Relaxed structures: Ti2GeSiO8

In Ti2GeSiO8, every Ti atom was replaced by Sn or Hf. Each began in the structure of Ti2GeSiO8, and the atoms and the lattice relaxed within its symmetry.

Sn2GeSiO8 (I-4), held on the lattice of Ti2GeSiO8, relaxed in r2SCAN (VASP) (doubtful: the result may have an error that comes from the set-up or the analysis):
{"group": "I-4", "cell": {"a": 4.637, "c": 10.252}, "sites": [["Ge", "2a", 0, 0, 0], ["O", "8g", 0.1732, 0.2514, 0.3309], ["O", "8g", 0.1736, 0.7236, 0.9167], ["Si", "2c", 0, 0.5, 0.25], ["Sn", "2b", 0, 0, 0.5], ["Sn", "2d", 0, 0.5, 0.75]]}

Sn2GeSiO8 (I-4), held on the lattice of Ti2GeSiO8, relaxed in PBEsol (VASP) (doubtful: the result may have an error that comes from the set-up or the analysis):
{"group": "I-4", "cell": {"a": 4.636, "c": 10.167}, "sites": [["Ge", "2a", 0, 0, 0], ["O", "8g", 0.1749, 0.2517, 0.3326], ["O", "8g", 0.1755, 0.7254, 0.9151], ["Si", "2c", 0, 0.5, 0.25], ["Sn", "2b", 0, 0, 0.5], ["Sn", "2d", 0, 0.5, 0.75]]}
